Relaxed structures: FePt2Ni

In FePt2Ni, a fraction x of the Pt atoms was replaced by Co. Every composition used one cell of 8 atoms with 4 of these sites, and the atoms and the lattice relaxed.

FePt2Ni (Pmm2), spin-polarized, relaxed in PBEsol (VASP):
{"group": "Pmm2", "cell": {"a": 2.694, "b": 4.226, "c": 4.665}, "sites": [["Fe", "1d", 0.5, 0.5, 0.5072], ["Ni", "1b", 0, 0.5, 0.9945], ["Pt", "1a", 0, 0, 0.3301], ["Pt", "1c", 0.5, 0, 0.8349]]}

FeCo2Ni (Pmm2), spin-polarized, relaxed in PBEsol (VASP):
{"group": "Pmm2", "cell": {"a": 2.46, "b": 4.011, "c": 4.272}, "sites": [["Co", "1a", 0, 0, 0.8365], ["Co", "1c", 0.5, 0, 0.334], ["Fe", "1b", 0, 0.5, 0.4992], ["Ni", "1d", 0.5, 0.5, 0.9969]]}
